Crystal record: ZrCoSi2 (P4/mmm)

This crystal was built from TiNiSi2 (Pmc21; itself made from TiSi by substitution) by replacing Ti by Zr, then replacing Ni by Co.

PBE: plane-wave DFT (VASP), gave the structure
PET-OMat-S: machine-learned potential, relaxed for itself

Computing times, on virtual CPUs of a shared server
Method | k-points | One run
PBE (VASP) | 10×10×10 | 44 s on 1 CPU
PET-OMat-S | n/a | under 1 s on 1 CPU
One run is the wall time to compute the 4-atom cell from scratch, at fixed geometry with those k-points, plus any analysis of its bands, orbitals and charges, which differs between methods.

A machine-learned potential finds that this structure, once disturbed, distorts and gains at least 172 meV per atom. The density of states is a broadened average over interpolated bands, and can be 20% or more from the value at the Fermi level itself. The properties listed below are for a state with no moment on Co. The Fermi velocity is from interpolated bands, which at times puts it 10 to 20% too low.

The crystal is tetragonal (P4/mmm). Its primitive cell in extended XYZ format, in Å:
4
Lattice="3.889 0 0 0 3.889 0 0 0 3.799" pbc="T T T"
Si 0 1.945 0
Si 1.945 0 0
Zr 1.945 1.945 1.899
Co 0 0 1.899

Property | Method and value
Formation energy (eV/atom) | PBE gives −0.396, PET-OMat-S gives −0.390
Volume per atom (Å³) | PBE gives 14.36, PET-OMat-S gives 14.30
Bulk modulus (GPa) | PET-OMat-S gives 133
Density of states at E_F (states/eV per atom) | PBE gives 0.65
Highest phonon at Γ (cm⁻¹) | PBE gives 376, PET-OMat-S gives 373
Mean Fermi velocity (10⁵ m/s) | PBE gives 3.9

It has no band gap in PBE.

At 0 K, PBE finds it unstable, with imaginary vibration at the zone centre (down to 80i cm⁻¹).